Relaxed structures: MgZn2O3

In MgZn2O3 at 5 GPa, every Mg atom was replaced by Ca, Cu or Cd. Each began in the structure of MgZn2O3, and the atoms and the lattice relaxed at 5 GPa within its symmetry.

CaZn2O3 (R3), at 5 GPa, relaxed in PBEsol (VASP):
{"group": "R3", "cell": {"a": 5.774, "c": 15.981}, "sites": [["Ca", "3a", 0, 0, 0.6912], ["Ca", "3a", 0, 0, 0.9829], ["O", "3a", 0, 0, 0.2081], ["O", "3a", 0, 0, 0.5474], ["O", "3a", 0, 0, 0.8439], ["O", "9b", 0.0455, 0.3461, 0.0454], ["Zn", "3a", 0, 0, 0.3324], ["Zn", "9b", 0.0279, 0.3403, 0.1657]]}

CuZn2O3 (R3), at 5 GPa, spin-polarized, relaxed in PBEsol (VASP):
{"group": "R3", "cell": {"a": 5.49, "c": 15.592}, "sites": [["Cu", "3a", 0, 0, 0.334], ["Cu", "3a", 0, 0, 0.9989], ["O", "3a", 0, 0, 0.1256], ["O", "3a", 0, 0, 0.4608], ["O", "3a", 0, 0, 0.7922], ["O", "9b", 0.0029, 0.334, 0.9598], ["Zn", "3a", 0, 0, 0.6674], ["Zn", "9b", 0.0019, 0.335, 0.8341]]}

CdZn2O3 (R3), at 5 GPa, relaxed in PBEsol (VASP):
{"group": "R3", "cell": {"a": 5.721, "c": 16.121}, "sites": [["Cd", "3a", 0, 0, 0.0127], ["Cd", "3a", 0, 0, 0.3232], ["O", "3a", 0, 0, 0.1466], ["O", "3a", 0, 0, 0.4597], ["O", "3a", 0, 0, 0.791], ["O", "9b", 0.0175, 0.3688, 0.2864], ["Zn", "3a", 0, 0, 0.6686], ["Zn", "9b", 0.0012, 0.348, 0.1665]]}
